Relaxed structures: InGa3Se3S

In InGa3Se3S, one Se atom in 12 (site 1 of 3) was replaced by Cl, As or I. All runs used one cell of 32 atoms, in which the atoms and the lattice relaxed.

Cl substituting for Se (site 1 of 3) in InGa3Se3S (P3m1), 1 in 12, spin-polarized, relaxed in PBE+D3(BJ) (GPAW):
{"group": "P3m1", "cell": {"a": 7.605, "c": 15.886}, "sites": [["Cl", "1a", 0, 0, 0.8768], ["Ga", "1a", 0, 0, 0.4092], ["Ga", "1c", "2/3", "1/3", 0.0834], ["Ga", "1c", "2/3", "1/3", 0.9279], ["Ga", "3d", 0.1696, 0.3393, 0.0844], ["Ga", "3d", 0.1871, 0.3741, 0.9316], ["Ga", "3d", 0.5005, 0.0011, 0.41], ["In", "1a", 0, 0, 0.5733], ["In", "3d", 0.5007, 0.0014, 0.5744], ["S", "1a", 0, 0, 0.142], ["S", "3d", 0.501, 0.0019, 0.1472], ["Se", "1b", "1/3", "2/3", 0.3368], ["Se", "1b", "1/3", "2/3", 0.6625], ["Se", "3d", 0.3316, 0.1658, 0.6635], ["Se", "3d", 0.3335, 0.1667, 0.3356], ["Se", "3d", 0.5025, 0.0051, 0.8493]]}

As substituting for Se (site 1 of 3) in InGa3Se3S (P3m1), 1 in 12, spin-polarized, relaxed in PBE+D3(BJ) (GPAW):
{"group": "P3m1", "cell": {"a": 7.631, "c": 15.572}, "sites": [["As", "1a", 0, 0, 0.8454], ["Ga", "1a", 0, 0, 0.4095], ["Ga", "1c", "2/3", "1/3", 0.0843], ["Ga", "1c", "2/3", "1/3", 0.9265], ["Ga", "3d", 0.159, 0.318, 0.9234], ["Ga", "3d", 0.1662, 0.3324, 0.0821], ["Ga", "3d", 0.5003, 0.0006, 0.4105], ["In", "1a", 0, 0, 0.5771], ["In", "3d", 0.5007, 0.0014, 0.5783], ["S", "1a", 0, 0, 0.1484], ["S", "3d", 0.0007, 0.5003, 0.1475], ["Se", "1b", "1/3", "2/3", 0.3362], ["Se", "1b", "1/3", "2/3", 0.6671], ["Se", "3d", 0.0017, 0.5008, 0.8565], ["Se", "3d", 0.3316, 0.1658, 0.6682], ["Se", "3d", 0.3339, 0.1669, 0.3353]]}

I substituting for Se (site 1 of 3) in InGa3Se3S (P3m1), 1 in 12, spin-polarized, relaxed in PBE+D3(BJ) (GPAW):
{"group": "P3m1", "cell": {"a": 7.654, "c": 15.942}, "sites": [["Ga", "1a", 0, 0, 0.4091], ["Ga", "1c", "2/3", "1/3", 0.0856], ["Ga", "1c", "2/3", "1/3", 0.9302], ["Ga", "3d", 0.0005, 0.5002, 0.4088], ["Ga", "3d", 0.1702, 0.3403, 0.0874], ["Ga", "3d", 0.1936, 0.3871, 0.9354], ["I", "1a", 0, 0, 0.8589], ["In", "1a", 0, 0, 0.5728], ["In", "3d", 0.0007, 0.5004, 0.5727], ["S", "1a", 0, 0, 0.1421], ["S", "3d", 0.5007, 0.0015, 0.1489], ["Se", "1b", "1/3", "2/3", 0.3355], ["Se", "1b", "1/3", "2/3", 0.6613], ["Se", "3d", 0.3331, 0.1665, 0.3361], ["Se", "3d", 0.3337, 0.1668, 0.6606], ["Se", "3d", 0.5031, 0.0062, 0.8516]]}
